Relaxed structures from a DFT study of Sc on C's site in C (Fd-3m)

They can include metastable forms and reference structures, such as a clean host or a free molecule. Learned potentials proposed many of the starting structures, and made any amorphous part.

A periodic cell (C279Sc, charge -1), relaxed in r2SCAN:
280
Lattice="0 -7.1195 10.6792 -7.1195 -10.6792 0 10.6792 0 -7.1195" pbc="T T T"
Sc 3.981 -10.228 -6.682
C 9.302 -1.38 -6.706
C 4.889 -7.557 -5.787
C 6.676 -5.781 -5.784
C 8.451 -4.008 -5.784
C 8.448 -0.443 -5.789
C 2.905 -9.133 -5.569
C 2.182 -10.203 -4.851
C 3.974 -8.41 -4.851
C 5.781 -6.673 -4.896
C 7.563 -4.894 -4.893
C 5.781 -3.114 -4.894
C 9.346 -3.116 -4.896
C 7.563 -1.334 -4.896
C 3.116 -11.119 -3.998
C 1.294 -9.347 -3.964
C 4.889 -9.345 -3.999
C 6.67 -7.565 -4.007
C 3.116 -7.523 -3.964
C 4.893 -5.778 -4.001
C 6.675 -4.002 -4.004
C 4.893 -2.226 -4.003
C 8.456 -2.222 -4.007
C 6.671 -0.445 -4.001
C 2.225 -12.012 -3.114
C 0.422 -10.231 -3.091
C 4.003 -10.231 -3.111
C 5.779 -8.454 -3.115
C 2.214 -8.444 -3.096
C 0.444 -6.672 -3.112
C 7.561 -6.676 -3.117
C 3.998 -6.65 -3.093
C 2.224 -4.89 -3.109
C 5.784 -4.891 -3.115
C 4.003 -3.112 -3.112
C 7.566 -3.113 -3.116
C 5.785 -1.336 -3.114
C 3.114 -12.906 -2.222
C -2.221 -11.124 -2.227
C 1.33 -11.124 -2.219
C 4.894 -11.122 -2.224
C -0.457 -9.344 -2.211
C 3.109 -9.34 -2.219
C 1.33 -7.56 -2.215
C 4.888 -7.559 -2.223
C -0.444 -5.784 -2.224
C 3.115 -5.771 -2.21
C 6.672 -5.784 -2.227
C 1.335 -4.006 -2.225
C 4.895 -4.002 -2.222
C 8.453 -4.004 -2.227
C 3.113 -2.222 -2.221
C 6.676 -2.225 -2.225
C 2.224 -13.795 -1.335
C 0.445 -12.016 -1.332
C 4.004 -12.008 -1.34
C -1.339 -10.233 -1.327
C 2.221 -10.232 -1.332
C 5.782 -10.233 -1.335
C 0.44 -8.452 -1.327
C 4 -8.453 -1.333
C 7.559 -8.455 -1.34
C -3.1 -8.446 -1.34
C -1.331 -6.67 -1.334
C 2.222 -6.669 -1.327
C 5.777 -6.675 -1.34
C 0.446 -4.895 -1.334
C 4.004 -4.888 -1.327
C 7.565 -4.895 -1.338
C 2.224 -3.114 -1.331
C 5.788 -3.115 -1.334
C 4.006 -1.333 -1.332
C 4.893 -12.893 -0.457
C 6.66 -7.564 -0.458
C 8.45 -5.786 -0.451
C 3.114 -14.683 -0.448
C 1.334 -12.907 -0.443
C -3.998 -11.121 -0.441
C -0.445 -11.125 -0.442
C 3.111 -11.123 -0.445
C -2.224 -9.341 -0.442
C 1.332 -9.343 -0.441
C 4.889 -9.343 -0.446
C -0.445 -7.561 -0.44
C 3.112 -7.562 -0.442
C -3.967 -7.525 -0.441
C -2.214 -5.773 -0.444
C 1.335 -5.783 -0.441
C 4.894 -5.785 -0.444
C -0.444 -4.006 -0.446
C 3.118 -4.005 -0.439
C 6.677 -4.007 -0.445
C 1.333 -2.23 -0.441
C 4.901 -2.227 -0.443
C 0.447 -13.798 0.447
C 4.007 -13.774 0.424
C -1.331 -12.016 0.448
C 2.222 -12.013 0.445
C 5.783 -12.01 0.44
C -3.111 -10.234 0.448
C 0.444 -10.233 0.447
C 4 -10.234 0.443
C -1.334 -8.452 0.448
C 2.223 -8.454 0.447
C 5.777 -8.457 0.44
C -4.854 -8.414 0.418
C -3.094 -6.653 0.443
C 0.445 -6.673 0.449
C 4.003 -6.675 0.447
C 7.543 -6.681 0.422
C -1.33 -4.89 0.445
C 2.226 -4.896 0.449
C 5.79 -4.902 0.446
C 9.346 -4.899 0.444
C 0.447 -3.118 0.446
C 4.028 -3.135 0.451
C 2.264 -1.372 0.473
C 1.337 -14.689 1.337
C -3.966 -12.941 1.333
C -0.443 -12.907 1.336
C 3.113 -12.901 1.331
C -2.22 -11.126 1.338
C 1.333 -11.123 1.335
C 4.89 -11.124 1.332
C -3.999 -9.345 1.333
C -0.445 -9.342 1.337
C 3.112 -9.344 1.335
C 6.664 -9.349 1.33
C -2.221 -7.559 1.337
C 1.334 -7.564 1.337
C 4.891 -7.566 1.334
C 8.415 -7.564 1.294
C -0.444 -5.783 1.338
C 3.115 -5.786 1.338
C 6.674 -5.79 1.331
C 10.238 -5.792 1.329
C 1.338 -4.009 1.34
C 4.907 -4.018 1.335
C -0.442 -2.231 1.332
C -5.586 -11.319 1.531
C 4.035 -15.537 2.186
C -1.331 -13.8 2.226
C 2.225 -13.795 2.226
C -3.1 -12.021 2.233
C 0.445 -12.013 2.224
C 4.001 -12.014 2.222
C -1.333 -10.233 2.227
C 2.223 -10.234 2.225
C 5.777 -10.239 2.222
C -3.115 -8.454 2.224
C 0.445 -8.454 2.226
C 4.002 -8.456 2.225
C 7.547 -8.465 2.216
C -1.334 -6.674 2.227
C 2.225 -6.676 2.227
C 5.783 -6.679 2.223
C 9.303 -6.71 2.182
C 0.446 -4.897 2.228
C 4.009 -4.901 2.228
C 7.566 -4.9 2.226
C 2.233 -3.13 2.234
C -6.647 -12.051 2.263
C -4.857 -10.259 2.263
C 1.33 -16.471 3.119
C -0.446 -14.684 3.115
C 3.117 -14.679 3.119
C -2.219 -12.907 3.117
C 1.331 -12.901 3.114
C 4.891 -12.903 3.113
C -0.445 -11.123 3.115
C 3.112 -11.124 3.113
C 6.66 -11.136 3.115
C 8.413 -9.386 3.118
C -2.221 -9.343 3.118
C 1.334 -9.344 3.115
C 4.891 -9.347 3.113
C -0.444 -7.564 3.117
C 3.115 -7.566 3.115
C 6.669 -7.57 3.111
C -2.227 -5.785 3.116
C 1.336 -5.787 3.117
C 4.896 -5.789 3.114
C -0.445 -4.01 3.119
C 3.118 -4.013 3.119
C -5.789 -12.941 3.152
C -3.969 -11.119 3.151
C -1.335 -15.575 4.004
C 2.184 -15.533 4.037
C -3.113 -13.796 4.005
C 0.424 -13.775 4.007
C 4.002 -13.791 4.005
C -4.888 -12.02 4.019
C -1.337 -12.01 4.008
C 2.222 -12.012 4.004
C 5.776 -12.019 4.004
C 7.541 -10.258 4.001
C -3.097 -10.235 4.024
C 0.445 -10.234 4.004
C 4.002 -10.235 4.004
C -1.334 -8.454 4.005
C 2.225 -8.456 4.004
C 5.781 -8.458 4.003
C 0.446 -6.676 4.005
C 4.006 -6.678 4.005
C 7.561 -6.677 4.003
C -1.336 -4.897 4.005
C 2.228 -4.901 4.009
C 0.447 -3.137 4.026
C -0.447 -16.463 4.893
C -2.225 -14.685 4.893
C 1.295 -14.645 4.892
C -4.002 -12.906 4.899
C -0.456 -12.896 4.891
C 3.11 -12.898 4.898
C -2.218 -11.122 4.904
C 1.334 -11.123 4.893
C 4.891 -11.124 4.896
C -4.006 -9.343 4.896
C -0.444 -9.345 4.893
C 3.115 -9.346 4.893
C 6.669 -9.349 4.894
C -2.228 -7.565 4.892
C 1.336 -7.566 4.894
C 4.895 -7.567 4.893
C -0.446 -5.787 4.895
C 3.117 -5.789 4.895
C 1.335 -4.017 4.905
C -3.11 -15.575 5.78
C 0.429 -15.566 5.792
C -4.892 -13.795 5.784
C -1.34 -13.792 5.785
C 2.216 -13.777 5.793
C -3.113 -12.015 5.788
C 0.441 -12.016 5.78
C 4.002 -12.01 5.787
C -1.332 -10.238 5.785
C 2.225 -10.234 5.783
C 0.446 -8.457 5.782
C 4.005 -8.457 5.783
C -1.337 -6.677 5.781
C 2.227 -6.678 5.784
C 5.789 -6.675 5.779
C 0.445 -4.902 5.789
C -2.214 -16.465 6.664
C -4.001 -14.684 6.669
C -0.451 -14.68 6.677
C -2.227 -12.905 6.675
C 1.332 -12.896 6.678
C -4.007 -11.123 6.673
C -0.443 -11.135 6.665
C 3.113 -11.121 6.677
C -2.229 -9.347 6.667
C 1.335 -9.348 6.67
C -0.448 -7.569 6.668
C 3.119 -7.566 6.671
C 1.337 -5.788 6.673
C -3.093 -17.352 7.544
C 0.443 -10.256 7.544
C -1.343 -8.464 7.547
C -4.886 -15.57 7.55
C -1.335 -15.571 7.566
C -3.115 -13.794 7.564
C -1.336 -12.019 7.561
C -3.118 -10.236 7.561
C 2.224 -8.454 7.564
C 0.446 -6.679 7.561
C -3.966 -16.468 8.417
C -5.789 -14.648 8.416
C -2.228 -11.13 8.45
C -0.441 -9.385 8.414
C 1.332 -7.563 8.449
C -2.22 -14.68 8.454
C -4.005 -12.899 8.451
C -4.852 -17.327 9.305
C -4.89 -13.78 9.336
C -3.116 -12.015 9.341
C -1.343 -10.251 9.336
C 0.416 -8.499 9.302
C -5.576 -16.262 10.033
C -0.654 -7.782 10.023

A periodic cell (C279Sc, charge +1), relaxed in r2SCAN:
280
Lattice="0 -7.1195 10.6792 -7.1195 -10.6792 0 10.6792 0 -7.1195" pbc="T T T"
Sc 3.573 -10.231 -6.677
C 9.316 -1.397 -6.716
C 4.9 -7.542 -5.776
C 6.676 -5.778 -5.782
C 8.451 -4.007 -5.786
C 8.449 -0.43 -5.799
C 2.909 -9.022 -5.463
C 5.788 -6.662 -4.888
C 7.565 -4.893 -4.893
C 5.785 -3.111 -4.894
C 9.345 -3.116 -4.899
C 7.57 -1.332 -4.896
C 2.197 -10.19 -4.832
C 4.018 -8.374 -4.815
C 3.123 -11.113 -3.989
C 1.288 -9.315 -3.952
C 4.9 -9.335 -3.984
C 6.675 -7.561 -4.003
C 4.897 -5.769 -3.995
C 6.678 -3.998 -4.005
C 4.896 -2.222 -4.005
C 8.46 -2.22 -4.008
C 6.674 -0.44 -4.004
C 3.107 -7.494 -3.934
C 2.224 -12.009 -3.112
C 0.425 -10.23 -3.092
C 4.006 -10.223 -3.103
C 2.213 -8.429 -3.078
C 5.786 -8.447 -3.106
C 0.439 -6.668 -3.107
C 7.563 -6.673 -3.115
C 4.006 -6.636 -3.078
C 2.226 -4.887 -3.106
C 5.788 -4.885 -3.112
C 4.008 -3.111 -3.113
C 7.567 -3.111 -3.116
C 5.786 -1.334 -3.115
C 3.115 -12.903 -2.223
C -2.223 -11.123 -2.226
C 1.331 -11.12 -2.217
C 4.893 -11.122 -2.222
C -0.459 -9.338 -2.21
C 3.109 -9.335 -2.211
C 1.325 -7.551 -2.202
C 4.892 -7.554 -2.214
C -0.451 -5.785 -2.223
C 3.115 -5.763 -2.2
C 6.674 -5.781 -2.225
C 1.335 -4.009 -2.228
C 4.898 -3.998 -2.221
C 8.456 -4.002 -2.226
C 3.118 -2.225 -2.226
C 6.678 -2.222 -2.225
C 2.224 -13.793 -1.335
C 0.445 -12.013 -1.331
C 4.003 -12.01 -1.336
C -1.34 -10.233 -1.327
C 2.22 -10.23 -1.327
C 5.781 -10.233 -1.335
C -3.114 -8.453 -1.334
C 7.559 -8.457 -1.343
C 0.437 -8.449 -1.322
C 4.001 -8.448 -1.327
C -1.338 -6.674 -1.333
C 2.221 -6.664 -1.32
C 5.782 -6.671 -1.334
C 0.445 -4.898 -1.336
C 4.008 -4.883 -1.322
C 7.565 -4.893 -1.337
C 2.23 -3.12 -1.337
C 5.789 -3.112 -1.333
C 4.007 -1.334 -1.334
C 4.891 -12.9 -0.451
C 6.663 -7.568 -0.455
C 8.452 -5.787 -0.452
C -0.447 -4.014 -0.451
C 1.342 -2.243 -0.451
C 3.115 -14.685 -0.447
C 1.335 -12.905 -0.443
C -4.001 -11.125 -0.446
C -0.447 -11.124 -0.442
C 3.111 -11.123 -0.443
C -2.229 -9.343 -0.441
C 1.33 -9.341 -0.438
C 4.888 -9.344 -0.445
C -0.451 -7.562 -0.437
C 3.112 -7.559 -0.437
C -3.988 -7.543 -0.437
C -2.223 -5.78 -0.444
C 1.332 -5.781 -0.436
C 4.896 -5.783 -0.44
C 3.119 -4.003 -0.438
C 6.678 -4.005 -0.444
C 4.899 -2.225 -0.444
C 0.447 -13.795 0.447
C 4.004 -13.786 0.435
C -1.334 -12.014 0.447
C 2.222 -12.014 0.447
C 5.779 -12.015 0.442
C -3.116 -10.234 0.448
C 0.442 -10.233 0.448
C 4 -10.234 0.445
C -1.338 -8.454 0.449
C 2.222 -8.452 0.45
C 5.775 -8.457 0.44
C -4.876 -8.437 0.438
C -3.106 -6.662 0.445
C 0.442 -6.673 0.45
C 4.004 -6.672 0.45
C 7.548 -6.678 0.424
C -1.335 -4.895 0.444
C 2.226 -4.893 0.449
C 5.79 -4.897 0.447
C 9.344 -4.9 0.442
C 0.449 -3.125 0.437
C 4.019 -3.123 0.45
C 2.246 -1.35 0.453
C 1.339 -14.688 1.337
C -3.986 -12.924 1.33
C -0.444 -12.905 1.337
C 3.113 -12.903 1.335
C -2.225 -11.124 1.337
C 1.332 -11.122 1.335
C 4.887 -11.127 1.332
C 6.657 -9.357 1.322
C -4.003 -9.341 1.338
C -0.447 -9.343 1.337
C 3.111 -9.344 1.336
C -2.225 -7.561 1.337
C 1.332 -7.563 1.338
C 4.89 -7.566 1.334
C 8.41 -7.594 1.284
C -0.447 -5.784 1.337
C 3.114 -5.784 1.338
C 6.675 -5.791 1.334
C 10.243 -5.797 1.319
C 1.336 -4.008 1.337
C 4.902 -4.012 1.336
C -0.436 -2.239 1.325
C -5.673 -11.213 1.423
C 4.027 -15.561 2.21
C -1.333 -13.797 2.224
C 2.223 -13.793 2.228
C -6.652 -12.027 2.239
C -3.111 -12.016 2.226
C 0.444 -12.012 2.224
C 4.001 -12.014 2.225
C -4.877 -10.241 2.241
C -1.336 -10.233 2.225
C 2.222 -10.234 2.225
C 5.774 -10.241 2.221
C -3.115 -8.453 2.226
C 0.443 -8.453 2.226
C 4.001 -8.455 2.224
C 7.538 -8.472 2.207
C -1.336 -6.674 2.226
C 2.224 -6.675 2.226
C 5.781 -6.677 2.223
C 9.317 -6.719 2.162
C 0.445 -4.896 2.225
C 4.006 -4.897 2.226
C 7.571 -4.898 2.226
C 2.228 -3.12 2.227
C 1.329 -16.48 3.128
C -0.447 -14.685 3.117
C 3.122 -14.669 3.125
C -5.788 -12.922 3.134
C -2.225 -12.905 3.114
C 1.331 -12.899 3.116
C 4.891 -12.902 3.115
C -3.989 -11.118 3.134
C -0.448 -11.124 3.113
C 3.112 -11.123 3.114
C 6.661 -11.136 3.11
C 8.408 -9.395 3.086
C -2.225 -9.343 3.115
C 1.333 -9.344 3.113
C 4.89 -9.347 3.112
C -0.446 -7.563 3.114
C 3.113 -7.565 3.114
C 6.664 -7.571 3.108
C -2.225 -5.783 3.116
C 1.334 -5.785 3.115
C 4.892 -5.787 3.114
C -0.444 -4.006 3.115
C 3.114 -4.008 3.116
C -1.339 -15.574 4.004
C 2.197 -15.511 4.046
C -3.118 -13.794 4.003
C 0.425 -13.777 4.004
C 4.006 -13.783 4.014
C -4.894 -12.015 4.01
C -1.341 -12.012 4.003
C 2.222 -12.009 4.005
C 5.779 -12.016 4.005
C 7.545 -10.255 4.001
C -3.108 -10.234 4.013
C 0.443 -10.235 4
C 4.003 -10.234 4.004
C -1.336 -8.455 4.001
C 2.224 -8.455 4.002
C 5.781 -8.457 4.002
C 0.445 -6.676 4.003
C 4.003 -6.676 4.004
C 7.553 -6.675 4.003
C -1.335 -4.894 4.003
C 2.224 -4.898 4.005
C 0.446 -3.125 4.014
C -0.454 -16.46 4.898
C -2.231 -14.684 4.893
C 1.29 -14.635 4.923
C -4.008 -12.906 4.896
C -0.459 -12.901 4.89
C 3.112 -12.89 4.902
C -2.227 -11.126 4.893
C 1.332 -11.123 4.891
C 4.894 -11.121 4.894
C -4.007 -9.343 4.896
C -0.447 -9.347 4.888
C 3.115 -9.344 4.89
C 6.673 -9.345 4.89
C -2.227 -7.565 4.89
C 1.335 -7.566 4.89
C 4.894 -7.565 4.892
C -0.446 -5.786 4.892
C 3.113 -5.786 4.893
C 1.333 -4.012 4.899
C -3.116 -15.576 5.782
C 0.419 -15.558 5.8
C -4.897 -13.796 5.783
C -1.346 -13.793 5.783
C 2.216 -13.759 5.808
C -3.118 -12.017 5.783
C 0.438 -12.017 5.776
C 4.005 -12.004 5.791
C -1.336 -10.244 5.774
C 2.227 -10.235 5.778
C 0.445 -8.461 5.775
C 4.006 -8.456 5.781
C -1.337 -6.678 5.778
C 2.226 -6.679 5.78
C 5.784 -6.674 5.783
C 0.444 -4.9 5.785
C -2.223 -16.464 6.67
C -4.008 -14.687 6.671
C -0.461 -14.674 6.685
C -2.234 -12.91 6.672
C 1.327 -12.887 6.686
C -4.012 -11.128 6.669
C -0.45 -11.143 6.654
C 3.115 -11.118 6.678
C -2.234 -9.358 6.654
C 1.337 -9.352 6.661
C -0.447 -7.573 6.659
C 3.119 -7.567 6.667
C 1.336 -5.789 6.668
C 0.446 -10.268 7.528
C -1.344 -8.48 7.528
C -3.105 -17.354 7.552
C -4.893 -15.577 7.558
C -1.343 -15.571 7.569
C -3.122 -13.799 7.565
C -1.341 -12.026 7.554
C -3.122 -10.243 7.554
C 2.23 -8.46 7.554
C 0.449 -6.686 7.552
C -3.987 -16.472 8.434
C -5.789 -14.667 8.435
C -2.236 -11.144 8.441
C -0.453 -9.414 8.384
C 1.342 -7.573 8.433
C -2.229 -14.684 8.458
C -4.012 -12.907 8.452
C -4.876 -17.347 9.329
C -4.896 -13.791 9.344
C -3.122 -12.022 9.34
C -1.346 -10.268 9.319
C 0.458 -8.533 9.265
C -0.65 -7.887 9.914
C -5.671 -16.373 10.146

A periodic cell (C279Sc, atomic moments summing to 0.8 μB), relaxed in r2SCAN:
280
Lattice="0 -7.1195 10.6792 -7.1195 -10.6792 0 10.6792 0 -7.1195" pbc="T T T"
C 9.303 -1.395 -6.727
Sc 3.686 -10.35 -6.555
C 4.894 -7.55 -5.776
C 6.675 -5.781 -5.782
C 8.452 -4.007 -5.787
C 8.449 -0.431 -5.799
C 2.897 -9.036 -5.506
C 5.785 -6.667 -4.89
C 7.565 -4.893 -4.894
C 5.784 -3.113 -4.894
C 9.348 -3.113 -4.9
C 7.57 -1.331 -4.899
C 2.182 -10.182 -4.834
C 3.999 -8.378 -4.824
C 3.125 -11.108 -3.995
C 1.289 -9.327 -3.956
C 4.897 -9.338 -3.99
C 6.673 -7.562 -4.003
C 4.896 -5.772 -3.996
C 6.678 -4 -4.005
C 4.895 -2.224 -4.004
C 8.461 -2.219 -4.01
C 6.673 -0.442 -4.003
C 3.115 -7.502 -3.943
C 2.227 -12.009 -3.116
C 0.423 -10.229 -3.091
C 4.007 -10.225 -3.105
C 5.784 -8.45 -3.109
C 2.215 -8.434 -3.084
C 0.44 -6.671 -3.109
C 7.563 -6.674 -3.116
C 4.003 -6.64 -3.081
C 2.225 -4.889 -3.107
C 5.787 -4.887 -3.113
C 4.006 -3.113 -3.113
C 7.569 -3.111 -3.118
C 5.786 -1.335 -3.115
C 3.116 -12.904 -2.224
C -2.223 -11.125 -2.225
C 1.332 -11.121 -2.22
C 4.895 -11.123 -2.221
C -0.459 -9.342 -2.209
C 3.11 -9.336 -2.214
C 1.327 -7.555 -2.207
C 4.891 -7.556 -2.218
C -0.449 -5.787 -2.223
C 3.116 -5.766 -2.204
C 6.674 -5.782 -2.226
C 1.336 -4.01 -2.227
C 4.898 -4 -2.222
C 8.456 -4.002 -2.228
C 3.117 -2.225 -2.224
C 6.678 -2.223 -2.226
C 2.225 -13.794 -1.336
C 0.446 -12.014 -1.332
C 4.003 -12.011 -1.336
C -1.341 -10.234 -1.327
C 2.222 -10.231 -1.33
C 5.782 -10.234 -1.333
C -3.116 -8.456 -1.332
C 0.438 -8.451 -1.324
C 7.559 -8.457 -1.341
C 4.001 -8.45 -1.329
C -1.338 -6.676 -1.332
C 2.222 -6.667 -1.322
C 5.78 -6.673 -1.337
C 0.445 -4.899 -1.335
C 4.007 -4.886 -1.324
C 7.566 -4.894 -1.339
C 2.229 -3.12 -1.334
C 5.79 -3.114 -1.334
C 4.008 -1.336 -1.333
C 6.662 -7.566 -0.457
C 8.451 -5.787 -0.453
C -0.447 -4.013 -0.45
C 3.114 -14.685 -0.448
C 1.335 -12.905 -0.444
C 4.891 -12.901 -0.45
C -3.998 -11.128 -0.443
C -0.446 -11.125 -0.442
C 3.111 -11.124 -0.444
C -2.229 -9.345 -0.439
C 1.331 -9.343 -0.439
C 4.889 -9.345 -0.445
C -0.45 -7.564 -0.438
C 3.112 -7.561 -0.438
C -3.994 -7.55 -0.435
C -2.224 -5.783 -0.443
C 1.333 -5.783 -0.438
C 4.896 -5.785 -0.441
C 3.121 -4.006 -0.438
C 6.678 -4.006 -0.445
C 1.34 -2.239 -0.448
C 4.902 -2.228 -0.444
C 0.448 -13.797 0.446
C 4.003 -13.786 0.436
C -1.331 -12.016 0.448
C 2.223 -12.014 0.446
C 5.78 -12.016 0.444
C -3.115 -10.236 0.449
C 0.443 -10.234 0.448
C 4 -10.236 0.445
C -1.338 -8.454 0.45
C 2.222 -8.454 0.449
C 5.776 -8.458 0.44
C -4.886 -8.444 0.439
C -3.108 -6.666 0.446
C 0.443 -6.674 0.45
C 4.004 -6.675 0.449
C 7.544 -6.68 0.421
C -1.334 -4.896 0.444
C 2.227 -4.896 0.45
C 5.792 -4.901 0.447
C 9.344 -4.899 0.441
C 0.45 -3.124 0.438
C 4.028 -3.133 0.451
C 2.27 -1.369 0.461
C 1.338 -14.688 1.336
C -3.969 -12.939 1.331
C -0.443 -12.907 1.336
C 3.112 -12.903 1.334
C -2.221 -11.126 1.338
C 1.333 -11.123 1.335
C 4.888 -11.128 1.334
C 6.66 -9.353 1.326
C -4 -9.345 1.34
C -0.446 -9.343 1.337
C 3.112 -9.345 1.336
C -2.225 -7.562 1.338
C 1.333 -7.564 1.338
C 4.891 -7.567 1.335
C 8.411 -7.577 1.285
C -0.446 -5.785 1.337
C 3.115 -5.786 1.339
C 6.676 -5.791 1.332
C 10.237 -5.792 1.323
C 1.338 -4.01 1.338
C 4.907 -4.017 1.336
C -0.434 -2.234 1.319
C -5.584 -11.267 1.476
C 4.018 -15.563 2.212
C -1.331 -13.8 2.226
C 2.223 -13.793 2.227
C -6.634 -12.037 2.248
C -3.101 -12.021 2.231
C 0.445 -12.013 2.224
C 4 -12.016 2.225
C -1.334 -10.234 2.226
C 2.223 -10.235 2.225
C 5.775 -10.241 2.222
C -3.114 -8.454 2.227
C 0.444 -8.455 2.226
C 4.002 -8.457 2.225
C 7.541 -8.468 2.208
C -1.335 -6.675 2.227
C 2.224 -6.676 2.227
C 5.782 -6.678 2.223
C 9.311 -6.708 2.164
C 0.446 -4.897 2.226
C 4.008 -4.9 2.228
C 7.57 -4.899 2.226
C 2.234 -3.128 2.229
C -4.852 -10.249 2.258
C 1.335 -16.474 3.122
C -0.446 -14.685 3.116
C 3.115 -14.674 3.121
C -5.782 -12.93 3.14
C -2.22 -12.908 3.117
C 1.33 -12.899 3.115
C 4.889 -12.905 3.116
C -3.972 -11.119 3.149
C -0.446 -11.124 3.115
C 3.112 -11.124 3.114
C 6.66 -11.138 3.113
C 8.409 -9.392 3.098
C -2.222 -9.344 3.118
C 1.334 -9.345 3.115
C 4.891 -9.347 3.113
C -0.445 -7.564 3.116
C 3.114 -7.566 3.115
C 6.667 -7.57 3.109
C -2.225 -5.784 3.115
C 1.335 -5.787 3.116
C 4.895 -5.789 3.115
C -0.443 -4.006 3.115
C 3.117 -4.012 3.118
C -1.338 -15.575 4.005
C 2.19 -15.515 4.035
C -3.115 -13.797 4.006
C 0.423 -13.774 4.006
C 4.002 -13.788 4.011
C -4.888 -12.017 4.017
C -1.338 -12.012 4.006
C 2.222 -12.011 4.005
C 5.777 -12.019 4.005
C 7.543 -10.257 3.999
C -3.099 -10.236 4.022
C 0.444 -10.235 4.003
C 4.003 -10.235 4.004
C -1.334 -8.455 4.003
C 2.224 -8.456 4.003
C 5.782 -8.457 4.003
C 0.445 -6.676 4.004
C 4.004 -6.678 4.005
C 7.557 -6.674 4.001
C -1.335 -4.895 4.003
C 2.226 -4.901 4.008
C 0.448 -3.129 4.018
C -0.451 -16.461 4.896
C -2.228 -14.686 4.895
C 1.29 -14.637 4.905
C -4.005 -12.908 4.9
C -0.458 -12.899 4.892
C 3.111 -12.894 4.901
C -2.221 -11.125 4.901
C 1.333 -11.124 4.892
C 4.893 -11.123 4.895
C -4.005 -9.344 4.897
C -0.445 -9.347 4.891
C 3.115 -9.345 4.892
C 6.673 -9.346 4.891
C -2.227 -7.566 4.891
C 1.335 -7.567 4.893
C 4.894 -7.567 4.893
C -0.446 -5.786 4.893
C 3.114 -5.789 4.896
C 1.334 -4.015 4.902
C -3.116 -15.577 5.784
C 0.421 -15.56 5.796
C -4.895 -13.798 5.787
C -1.345 -13.794 5.786
C 2.215 -13.766 5.802
C -3.116 -12.018 5.788
C 0.439 -12.018 5.778
C 4.004 -12.008 5.789
C -1.334 -10.243 5.78
C 2.226 -10.235 5.78
C 0.446 -8.46 5.778
C 4.006 -8.457 5.783
C -1.337 -6.678 5.779
C 2.225 -6.679 5.783
C 5.784 -6.675 5.783
C 0.445 -4.901 5.787
C -2.223 -16.466 6.672
C -4.008 -14.689 6.675
C -0.459 -14.678 6.682
C -2.233 -12.91 6.676
C 1.328 -12.893 6.682
C -4.01 -11.128 6.673
C -0.446 -11.142 6.66
C 3.115 -11.12 6.677
C -2.232 -9.353 6.661
C 1.336 -9.352 6.665
C -0.448 -7.572 6.663
C 3.118 -7.568 6.67
C 1.334 -5.79 6.673
C 0.445 -10.267 7.533
C -1.344 -8.474 7.535
C -3.107 -17.356 7.556
C -4.895 -15.578 7.562
C -1.343 -15.573 7.571
C -3.121 -13.8 7.567
C -1.34 -12.025 7.559
C -3.121 -10.241 7.558
C 2.227 -8.46 7.558
C 0.445 -6.684 7.557
C -3.992 -16.474 8.44
C -5.793 -14.67 8.438
C -2.234 -11.14 8.446
C -0.444 -9.406 8.393
C 1.336 -7.575 8.44
C -2.23 -14.686 8.459
C -4.012 -12.908 8.454
C -4.885 -17.349 9.334
C -4.898 -13.794 9.345
C -3.122 -12.022 9.342
C -1.344 -10.264 9.324
C 0.441 -8.526 9.269
C -0.659 -7.842 9.929
C -5.694 -16.378 10.148
